Relaxed structures: MgZnO2

One point defect at a time was put into MgZnO2: O vacancy (site 1 of 6); Mg vacancy (site 1 of 3). The perfect cell has 36 atoms. Its lattice was held, and the atoms relaxed.

MgZnO2 (Cm), relaxed in r2SCAN (VASP):
{"group": "Cm", "cell": {"a": 11.746, "b": 3.264, "c": 7.62, "beta": 103.81}, "sites": [["Mg", "2a", 0.0539, 0, 0.6135], ["Mg", "2a", 0.2202, 0.5, 0.9447], ["Mg", "2a", 0.4423, 0, 0.8882], ["O", "2a", 0.0181, 0.5, 0.148], ["O", "2a", 0.0705, 0.5, 0.7616], ["O", "2a", 0.1816, 0, 0.4864], ["O", "2a", 0.2398, 0, 0.0909], ["O", "2a", 0.3497, 0.5, 0.8195], ["O", "2a", 0.4057, 0.5, 0.4282], ["Zn", "2a", 0.1129, 0, 0.2241], ["Zn", "2a", 0.2769, 0.5, 0.5565], ["Zn", "2a", 0.3889, 0, 0.2776]]}

A neutral O vacancy (site 1 of 6) in MgZnO2 (Cm), 36-atom cell, relaxed in r2SCAN (VASP):
35
Lattice="-1.8751 0 7.386 5.8726 -4.8958 0.0445 5.8726 4.8958 0.0445" pbc="T T T"
O 8.526 -1.624 0.718
O 2.643 0 0.686
O 8.526 1.624 0.718
O 5.805 -3.258 1.117
O 5.817 0 1.12
O 5.805 3.258 1.117
Zn 6.788 -1.618 1.736
Zn 0.898 0 1.657
Zn 6.788 1.618 1.736
Zn 4.038 -3.281 2.093
Zn 4.05 0 2.075
Zn 4.038 3.281 2.093
O 3.972 -1.632 3.183
O 3.972 1.632 3.183
O 9.817 0 3.255
O 1.228 0 3.598
O 7.13 -1.592 3.666
O 7.13 1.592 3.666
Zn 2.212 -1.647 4.115
Zn 2.212 1.647 4.115
Mg -0.515 0 4.521
Zn 8.16 0 4.481
Mg 5.375 -1.623 4.557
Mg 5.375 1.623 4.557
O 5.273 -3.257 5.663
O 5.231 0 5.66
O 5.273 3.257 5.663
O 2.551 -1.627 6.074
O 2.551 1.627 6.074
Mg 3.534 -3.231 6.574
Mg 3.5 0 6.59
Mg 3.534 3.231 6.574
Mg 0.805 -1.632 6.993
Mg 6.595 0 7.042
Mg 0.805 1.632 6.993

A neutral O vacancy (site 1 of 6) in MgZnO2 (Cm), 36-atom cell, relaxed in PBEsol (VASP):
35
Lattice="-1.8799 0 7.3859 5.8822 -4.9032 0.0431 5.8822 4.9032 0.0431" pbc="T T T"
O 8.54 -1.628 0.725
O 2.654 0 0.689
O 8.54 1.628 0.725
O 5.817 -3.266 1.127
O 5.836 0 1.126
O 5.817 3.266 1.127
Zn 6.8 -1.626 1.736
Zn 0.91 0 1.655
Zn 6.8 1.626 1.736
Zn 4.046 -3.291 2.093
Zn 4.064 0 2.069
Zn 4.046 3.291 2.093
O 3.975 -1.635 3.172
O 3.975 1.635 3.172
O 9.823 0 3.254
O 1.24 0 3.595
O 7.145 -1.598 3.666
O 7.145 1.598 3.666
Zn 2.221 -1.649 4.11
Zn 2.221 1.649 4.11
Mg -0.512 0 4.517
Zn 8.162 0 4.456
Mg 5.38 -1.629 4.553
Mg 5.38 1.629 4.553
O 5.272 -3.265 5.663
O 5.237 0 5.656
O 5.272 3.265 5.663
O 2.551 -1.633 6.068
O 2.551 1.633 6.068
Mg 3.53 -3.244 6.576
Mg 3.501 0 6.589
Mg 3.53 3.244 6.576
Mg 0.801 -1.636 6.993
Mg 6.6 0 7.046
Mg 0.801 1.636 6.993

A neutral Mg vacancy (site 1 of 3) in MgZnO2 (Cm), 36-atom cell, spin-polarized, relaxed in r2SCAN (VASP):
35
Lattice="-1.8751 0 7.386 5.8726 -4.8958 0.0445 5.8726 4.8958 0.0445" pbc="T T T"
O 2.63 0 0.704
O 8.518 -1.772 0.867
O 8.518 1.772 0.867
O 5.807 -3.253 1.159
O 5.768 0 1.162
O 5.807 3.253 1.159
Zn 6.788 -1.59 1.68
Zn 0.899 0 1.681
Zn 6.788 1.59 1.68
Zn 4.056 -3.273 2.089
Zn 4.013 0 2.103
Zn 4.056 3.273 2.089
O 3.959 -1.642 3.198
O 9.848 0 3.229
O 3.959 1.642 3.198
O 7.111 -1.636 3.627
O 1.199 0 3.631
O 7.111 1.636 3.627
Zn 2.208 -1.628 4.146
Zn 2.208 1.628 4.146
Zn 8.065 0 4.173
Mg 5.389 -1.652 4.572
Mg -0.564 0 4.583
Mg 5.389 1.652 4.572
O 5.098 0 5.481
O 5.279 -3.247 5.686
O 5.279 3.247 5.686
O 8.693 0 5.97
O 2.556 -1.629 6.091
O 2.556 1.629 6.091
Mg 3.524 -3.243 6.614
Mg 3.534 0 6.602
Mg 3.524 3.243 6.614
Mg 0.813 -1.629 6.983
Mg 0.813 1.629 6.983

A neutral Mg vacancy (site 1 of 3) in MgZnO2 (Cm), 36-atom cell, spin-polarized, relaxed in PBEsol (VASP):
35
Lattice="-1.8799 0 7.3859 5.8822 -4.9032 0.0431 5.8822 4.9032 0.0431" pbc="T T T"
O 2.63 0 0.713
O 8.531 -1.767 0.867
O 8.531 1.767 0.867
O 5.817 -3.258 1.169
O 5.78 0 1.177
O 5.817 3.258 1.169
Zn 6.81 -1.594 1.677
Zn 0.903 0 1.687
Zn 6.81 1.594 1.677
Zn 4.058 -3.275 2.083
Zn 4.015 0 2.103
Zn 4.058 3.275 2.083
O 3.956 -1.642 3.192
O 9.861 0 3.208
O 3.956 1.642 3.192
O 7.129 -1.639 3.624
O 1.196 0 3.634
O 7.129 1.639 3.624
Zn 2.211 -1.628 4.147
Zn 2.211 1.628 4.147
Zn 8.079 0 4.163
Mg 5.397 -1.65 4.569
Mg -0.585 0 4.591
Mg 5.397 1.65 4.569
O 5.105 0 5.481
O 5.287 -3.247 5.686
O 5.287 3.247 5.686
O 8.735 0 5.939
O 2.554 -1.629 6.088
O 2.554 1.629 6.088
Mg 3.525 -3.249 6.609
Mg 3.543 0 6.6
Mg 3.525 3.249 6.609
Mg 0.81 -1.637 6.989
Mg 0.81 1.637 6.989
